Relaxed structures: YScAl4

In YScAl4, one Sc atom in 8 was replaced by Mg or Zr. All runs used one cell of 48 atoms, in which the atoms and the lattice relaxed.

YScAl4 (F-43m), relaxed in r2SCAN+SOC:
{"group": "F-43m", "cell": {"a": 7.714}, "sites": [["Al", "16e", 0.1248, 0.1248, 0.3752], ["Sc", "4d", 0.25, 0.25, 0.75], ["Y", "4a", 0, 0, 0]]}

YScAl4 (F-43m), relaxed in HSE06:
{"group": "F-43m", "cell": {"a": 7.724}, "sites": [["Al", "16e", 0.1247, 0.1247, 0.3753], ["Sc", "4d", 0.25, 0.25, 0.75], ["Y", "4a", 0, 0, 0]]}

YScAl4 (F-43m), relaxed in HISS:
{"group": "F-43m", "cell": {"a": 7.713}, "sites": [["Al", "16e", 0.1247, 0.1247, 0.3753], ["Sc", "4d", 0.25, 0.25, 0.75], ["Y", "4a", 0, 0, 0]]}

Mg substituting for Sc in YScAl4 (F-43m), 1 in 8, relaxed in r2SCAN:
{"group": "F-43m", "cell": {"a": 15.434}, "sites": [["Al", "16e", 0.0623, 0.0623, 0.9377], ["Al", "16e", 0.0625, 0.0625, 0.4375], ["Al", "48h", 0.0606, 0.1862, 0.8138], ["Al", "48h", 0.0621, 0.1871, 0.3129], ["Mg", "4d", 0.25, 0.25, 0.75], ["Sc", "4c", 0.25, 0.25, 0.25], ["Sc", "24f", 0, 0, 0.2499], ["Y", "16e", 0.1258, 0.1258, 0.1258], ["Y", "16e", 0.1269, 0.1269, 0.6269]]}

Mg substituting for Sc in YScAl4 (F-43m), 1 in 8, relaxed in PBEsol:
{"group": "F-43m", "cell": {"a": 15.359}, "sites": [["Al", "16e", 0.0622, 0.0622, 0.9378], ["Al", "16e", 0.0624, 0.0624, 0.4376], ["Al", "48h", 0.0604, 0.1861, 0.8139], ["Al", "48h", 0.0621, 0.1871, 0.3129], ["Mg", "4d", 0.25, 0.25, 0.75], ["Sc", "4c", 0.25, 0.25, 0.25], ["Sc", "24f", 0, 0, 0.2498], ["Y", "16e", 0.1258, 0.1258, 0.1258], ["Y", "16e", 0.1269, 0.1269, 0.6269]]}

Mg substituting for Sc in YScAl4 (F-43m), 1 in 8, relaxed in r2SCAN+SOC:
{"group": "F-43m", "cell": {"a": 15.433}, "sites": [["Al", "16e", 0.0623, 0.0623, 0.9377], ["Al", "16e", 0.0625, 0.0625, 0.4375], ["Al", "48h", 0.0606, 0.1862, 0.8138], ["Al", "48h", 0.0621, 0.1871, 0.3129], ["Mg", "4d", 0.25, 0.25, 0.75], ["Sc", "4c", 0.25, 0.25, 0.25], ["Sc", "24f", 0, 0, 0.2498], ["Y", "16e", 0.1258, 0.1258, 0.1258], ["Y", "16e", 0.1269, 0.1269, 0.6269]]}

Mg substituting for Sc in YScAl4 (F-43m), 1 in 8, relaxed in HSE06:
{"group": "F-43m", "cell": {"a": 15.455}, "sites": [["Al", "16e", 0.0622, 0.0622, 0.9378], ["Al", "16e", 0.0624, 0.0624, 0.4376], ["Al", "48h", 0.0603, 0.186, 0.814], ["Al", "48h", 0.062, 0.187, 0.313], ["Mg", "4d", 0.25, 0.25, 0.75], ["Sc", "4c", 0.25, 0.25, 0.25], ["Sc", "24f", 0, 0, 0.25], ["Y", "16e", 0.1259, 0.1259, 0.1259], ["Y", "16e", 0.1271, 0.1271, 0.6271]]}

Mg substituting for Sc in YScAl4 (F-43m), 1 in 8, relaxed in HISS:
{"group": "F-43m", "cell": {"a": 15.434}, "sites": [["Al", "16e", 0.0622, 0.0622, 0.9378], ["Al", "16e", 0.0625, 0.0625, 0.4375], ["Al", "48h", 0.0603, 0.186, 0.814], ["Al", "48h", 0.062, 0.187, 0.313], ["Mg", "4d", 0.25, 0.25, 0.75], ["Sc", "4c", 0.25, 0.25, 0.25], ["Sc", "24f", 0, 0, 0.25], ["Y", "16e", 0.1259, 0.1259, 0.1259], ["Y", "16e", 0.1271, 0.1271, 0.6271]]}

Zr substituting for Sc in YScAl4 (F-43m), 1 in 8, relaxed in r2SCAN:
{"group": "F-43m", "cell": {"a": 15.417}, "sites": [["Al", "16e", 0.0626, 0.0626, 0.4374], ["Al", "16e", 0.0629, 0.0629, 0.9371], ["Al", "48h", 0.0625, 0.1874, 0.3126], ["Al", "48h", 0.0635, 0.1879, 0.8121], ["Sc", "4c", 0.25, 0.25, 0.25], ["Sc", "24f", 0, 0, 0.2502], ["Y", "16e", 0.1247, 0.1247, 0.6247], ["Y", "16e", 0.1249, 0.1249, 0.1249], ["Zr", "4d", 0.25, 0.25, 0.75]]}

Zr substituting for Sc in YScAl4 (F-43m), 1 in 8, relaxed in PBEsol:
{"group": "F-43m", "cell": {"a": 15.338}, "sites": [["Al", "16e", 0.0626, 0.0626, 0.4374], ["Al", "16e", 0.0628, 0.0628, 0.9372], ["Al", "48h", 0.0625, 0.1874, 0.3126], ["Al", "48h", 0.0635, 0.1879, 0.8121], ["Sc", "4c", 0.25, 0.25, 0.25], ["Sc", "24f", 0, 0, 0.2503], ["Y", "16e", 0.1247, 0.1247, 0.6247], ["Y", "16e", 0.125, 0.125, 0.125], ["Zr", "4d", 0.25, 0.25, 0.75]]}

Zr substituting for Sc in YScAl4 (F-43m), 1 in 8, relaxed in r2SCAN+SOC:
{"group": "F-43m", "cell": {"a": 15.416}, "sites": [["Al", "16e", 0.0626, 0.0626, 0.4374], ["Al", "16e", 0.0629, 0.0629, 0.9371], ["Al", "48h", 0.0626, 0.1874, 0.3126], ["Al", "48h", 0.0635, 0.1879, 0.8121], ["Sc", "4c", 0.25, 0.25, 0.25], ["Sc", "24f", 0, 0, 0.2502], ["Y", "16e", 0.1247, 0.1247, 0.6247], ["Y", "16e", 0.125, 0.125, 0.125], ["Zr", "4d", 0.25, 0.25, 0.75]]}

Zr substituting for Sc in YScAl4 (F-43m), 1 in 8, relaxed in HSE06:
{"group": "F-43m", "cell": {"a": 15.433}, "sites": [["Al", "16e", 0.0626, 0.0626, 0.4374], ["Al", "16e", 0.0629, 0.0629, 0.9371], ["Al", "48h", 0.0624, 0.1873, 0.3127], ["Al", "48h", 0.0636, 0.1879, 0.8121], ["Sc", "4c", 0.25, 0.25, 0.25], ["Sc", "24f", 0, 0, 0.2502], ["Y", "16e", 0.1248, 0.1248, 0.6248], ["Y", "16e", 0.1249, 0.1249, 0.1249], ["Zr", "4d", 0.25, 0.25, 0.75]]}

Zr substituting for Sc in YScAl4 (F-43m), 1 in 8, relaxed in HISS:
{"group": "F-43m", "cell": {"a": 15.412}, "sites": [["Al", "16e", 0.0626, 0.0626, 0.4374], ["Al", "16e", 0.0629, 0.0629, 0.9371], ["Al", "48h", 0.0624, 0.1873, 0.3127], ["Al", "48h", 0.0636, 0.1879, 0.8121], ["Sc", "4c", 0.25, 0.25, 0.25], ["Sc", "24f", 0, 0, 0.2502], ["Y", "16e", 0.1248, 0.1248, 0.6248], ["Y", "16e", 0.1249, 0.1249, 0.1249], ["Zr", "4d", 0.25, 0.25, 0.75]]}
